Relaxed structures: GeS2

Superlattices of GeS2 and SnS2 were built with (001) interfaces. Each has n planes of Ge and then n of Sn, and n was varied. Each stands free: its atoms and lattice relaxed, so the two kinds of layer share one in-plane lattice. The two pure crystals are given unstrained, in the same structure.

GeS2 (I-42d), relaxed in r2SCAN (VASP):
{"group": "I-42d", "cell": {"a": 5.66, "c": 9.03}, "sites": [["Ge", "4a", 0, 0, 0], ["S", "8d", 0.2292, 0.75, 0.125]]}

GeS2 (I-42d), relaxed in WC (Quantum ESPRESSO):
{"group": "I-42d", "cell": {"a": 5.588, "c": 9.01}, "sites": [["Ge", "4a", 0, 0, 0], ["S", "8d", 0.2381, 0.75, 0.125]]}

GeS2 (I-42d), relaxed in TPSSh (VASP):
{"group": "I-42d", "cell": {"a": 5.601, "c": 9.001}, "sites": [["Ge", "4a", 0, 0, 0], ["S", "8d", 0.2339, 0.75, 0.125]]}

SnGeS4 (I-4), 1 + 1 superlattice, relaxed in r2SCAN (VASP):
{"group": "I-4", "cell": {"a": 5.799, "c": 9.416}, "sites": [["Ge", "2a", 0, 0, 0], ["S", "8g", 0.2277, 0.2366, 0.8787], ["Sn", "2c", 0, 0.5, 0.25]]}

SnGeS4 (I-4), 1 + 1 superlattice, relaxed in PBEsol (VASP):
{"group": "I-4", "cell": {"a": 5.696, "c": 9.406}, "sites": [["Ge", "2a", 0, 0, 0], ["S", "8g", 0.2268, 0.2462, 0.8785], ["Sn", "2c", 0, 0.5, 0.25]]}

SnGeS4 (I-4), 1 + 1 superlattice, relaxed in WC (Quantum ESPRESSO):
{"group": "I-4", "cell": {"a": 5.707, "c": 9.392}, "sites": [["Ge", "2a", 0, 0, 0], ["S", "8g", 0.2265, 0.2467, 0.8783], ["Sn", "2c", 0, 0.5, 0.25]]}

SnGeS4 (I-4), 1 + 1 superlattice, relaxed in TPSSh (VASP):
{"group": "I-4", "cell": {"a": 5.844, "c": 9.359}, "sites": [["Ge", "2a", 0, 0, 0], ["S", "8g", 0.2277, 0.2344, 0.8789], ["Sn", "2c", 0, 0.5, 0.25]]}

SnGeS4 (I-4), 1 + 1 superlattice, relaxed in HSE06 (VASP):
{"group": "I-4", "cell": {"a": 5.875, "c": 9.375}, "sites": [["Ge", "2a", 0, 0, 0], ["S", "8g", 0.2289, 0.771, 0.1213], ["Sn", "2c", 0, 0.5, 0.25]]}

SnGeS4 (P2221), 2 + 2 superlattice, relaxed in PBEsol (VASP):
{"group": "P222_1", "cell": {"a": 5.671, "b": 9.545, "c": 5.636}, "sites": [["Ge", "2c", 0, 0.1152, 0.25], ["S", "2a", 0.2373, 0, 0.5], ["S", "2b", 0.2424, 0.5, 0.5], ["S", "4e", 0.2324, 0.2329, 0.0024], ["Sn", "2d", 0.5, 0.3645, 0.25]]}

SnGeS4 (P2221), 2 + 2 superlattice, relaxed in HSE06 (VASP):
{"group": "P222_1", "cell": {"a": 5.861, "b": 9.491, "c": 5.814}, "sites": [["Ge", "2c", 0, 0.115, 0.25], ["S", "2a", 0.2206, 0, 0.5], ["S", "2b", 0.2611, 0.5, 0.5], ["S", "4e", 0.2338, 0.2326, 0.0198], ["Sn", "2d", 0.5, 0.3641, 0.25]]}

SnS2 (I-42d), relaxed in r2SCAN (VASP):
{"group": "I-42d", "cell": {"a": 5.894, "c": 9.935}, "sites": [["S", "8d", 0.2453, 0.75, 0.125], ["Sn", "4a", 0, 0, 0]]}

SnS2 (I-42d), relaxed in WC (Quantum ESPRESSO):
{"group": "I-42d", "cell": {"a": 5.73, "c": 10.037}, "sites": [["S", "8d", 0.2408, 0.75, 0.625], ["Sn", "4a", 0, 0, 0]]}

SnS2 (I-42d), relaxed in TPSSh (VASP):
{"group": "I-42d", "cell": {"a": 6.128, "c": 9.736}, "sites": [["S", "8d", 0.2315, 0.75, 0.125], ["Sn", "4a", 0, 0, 0]]}
